Relaxed structures: NbCo

In NbCo, every Co atom was replaced by Ir, Pt or Au. Each began in the structure of NbCo, and the atoms and the lattice relaxed within its symmetry.

NbCo (Pnma), relaxed in PBEsol:
{"group": "Pnma", "cell": {"a": 10.099, "b": 4.227, "c": 5.112}, "sites": [["Co", "4c", 0.0846, 0.25, 0.6278], ["Co", "4c", 0.1924, 0.75, 0.8748], ["Nb", "4c", 0.0479, 0.25, 0.1294], ["Nb", "4c", 0.1817, 0.75, 0.375]]}

NbIr (Pnma), relaxed in PBEsol:
{"group": "Pnma", "cell": {"a": 10.613, "b": 4.343, "c": 5.481}, "sites": [["Ir", "4c", 0.0768, 0.25, 0.618], ["Ir", "4c", 0.1884, 0.75, 0.8708], ["Nb", "4c", 0.0551, 0.25, 0.1167], ["Nb", "4c", 0.1797, 0.75, 0.3576]]}

NbIr (Pnma), relaxed in r2SCAN:
{"group": "Pnma", "cell": {"a": 10.706, "b": 4.368, "c": 5.503}, "sites": [["Ir", "4c", 0.0759, 0.25, 0.6187], ["Ir", "4c", 0.1891, 0.75, 0.8725], ["Nb", "4c", 0.0533, 0.25, 0.117], ["Nb", "4c", 0.1797, 0.75, 0.3573]]}

NbIr (Pnma), relaxed in HSE06:
{"group": "Pnma", "cell": {"a": 10.695, "b": 4.336, "c": 5.48}, "sites": [["Ir", "4c", 0.0759, 0.25, 0.6176], ["Ir", "4c", 0.1896, 0.75, 0.8725], ["Nb", "4c", 0.0517, 0.25, 0.1164], ["Nb", "4c", 0.1791, 0.75, 0.3542]]}

NbIr (Pnma), relaxed in HISS:
{"group": "Pnma", "cell": {"a": 10.703, "b": 4.328, "c": 5.454}, "sites": [["Ir", "4c", 0.0754, 0.25, 0.6181], ["Ir", "4c", 0.1902, 0.75, 0.8731], ["Nb", "4c", 0.0506, 0.25, 0.1166], ["Nb", "4c", 0.1789, 0.75, 0.3533]]}

NbPt (Pnma), relaxed in r2SCAN:
{"group": "Pnma", "cell": {"a": 10.719, "b": 4.405, "c": 5.617}, "sites": [["Nb", "4c", 0.0554, 0.25, 0.1087], ["Nb", "4c", 0.1763, 0.75, 0.3565], ["Pt", "4c", 0.0772, 0.25, 0.6137], ["Pt", "4c", 0.1911, 0.75, 0.857]]}

NbPt (Pnma), relaxed in HSE06:
{"group": "Pnma", "cell": {"a": 10.663, "b": 4.381, "c": 5.609}, "sites": [["Nb", "4c", 0.055, 0.25, 0.1057], ["Nb", "4c", 0.1765, 0.75, 0.3519], ["Pt", "4c", 0.0769, 0.25, 0.6103], ["Pt", "4c", 0.1914, 0.75, 0.8523]]}

NbPt (Pnma), relaxed in HISS:
{"group": "Pnma", "cell": {"a": 10.635, "b": 4.374, "c": 5.598}, "sites": [["Nb", "4c", 0.0546, 0.25, 0.1047], ["Nb", "4c", 0.1771, 0.75, 0.3508], ["Pt", "4c", 0.0764, 0.25, 0.6088], ["Pt", "4c", 0.1914, 0.75, 0.8506]]}

NbAu (Pnma), relaxed in r2SCAN:
{"group": "Pnma", "cell": {"a": 10.969, "b": 4.56, "c": 5.669}, "sites": [["Au", "4c", 0.0959, 0.25, 0.6463], ["Au", "4c", 0.1984, 0.75, 0.8733], ["Nb", "4c", 0.0511, 0.25, 0.1256], ["Nb", "4c", 0.1586, 0.75, 0.3762]]}

NbAu (Pnma), relaxed in HSE06:
{"group": "Pnma", "cell": {"a": 10.938, "b": 4.549, "c": 5.651}, "sites": [["Au", "4c", 0.0962, 0.25, 0.6447], ["Au", "4c", 0.1988, 0.75, 0.8704], ["Nb", "4c", 0.0506, 0.25, 0.124], ["Nb", "4c", 0.1593, 0.75, 0.3746]]}

NbAu (Pnma), relaxed in HISS:
{"group": "Pnma", "cell": {"a": 10.909, "b": 4.545, "c": 5.641}, "sites": [["Au", "4c", 0.0973, 0.25, 0.6474], ["Au", "4c", 0.1984, 0.75, 0.8721], ["Nb", "4c", 0.051, 0.25, 0.1259], ["Nb", "4c", 0.1589, 0.75, 0.3775]]}

NbPt (Pnma), held on the lattice of NbCo, relaxed in PBEsol:
{"group": "Pnma", "cell": {"a": 10.099, "b": 4.227, "c": 5.112}, "sites": [["Nb", "4c", 0.0594, 0.25, 0.1064], ["Nb", "4c", 0.1768, 0.75, 0.3472], ["Pt", "4c", 0.077, 0.25, 0.6088], ["Pt", "4c", 0.1896, 0.75, 0.8493]]}

NbPt (Pnma), held on the lattice of NbCo, relaxed in r2SCAN:
{"group": "Pnma", "cell": {"a": 10.171, "b": 4.248, "c": 5.141}, "sites": [["Nb", "4c", 0.058, 0.25, 0.1069], ["Nb", "4c", 0.1766, 0.75, 0.3478], ["Pt", "4c", 0.0772, 0.25, 0.6095], ["Pt", "4c", 0.1904, 0.75, 0.8496]]}

NbPt (Pnma), held on the lattice of NbCo, relaxed in HSE06:
{"group": "Pnma", "cell": {"a": 10.113, "b": 4.193, "c": 5.168}, "sites": [["Nb", "4c", 0.0582, 0.25, 0.1041], ["Nb", "4c", 0.1766, 0.75, 0.3442], ["Pt", "4c", 0.0768, 0.25, 0.6066], ["Pt", "4c", 0.19, 0.75, 0.8463]]}

NbPt (Pnma), held on the lattice of NbCo, relaxed in HISS:
{"group": "Pnma", "cell": {"a": 10.084, "b": 4.176, "c": 5.171}, "sites": [["Nb", "4c", 0.0582, 0.25, 0.1031], ["Nb", "4c", 0.1771, 0.75, 0.3429], ["Pt", "4c", 0.0763, 0.25, 0.6054], ["Pt", "4c", 0.1897, 0.75, 0.845]]}
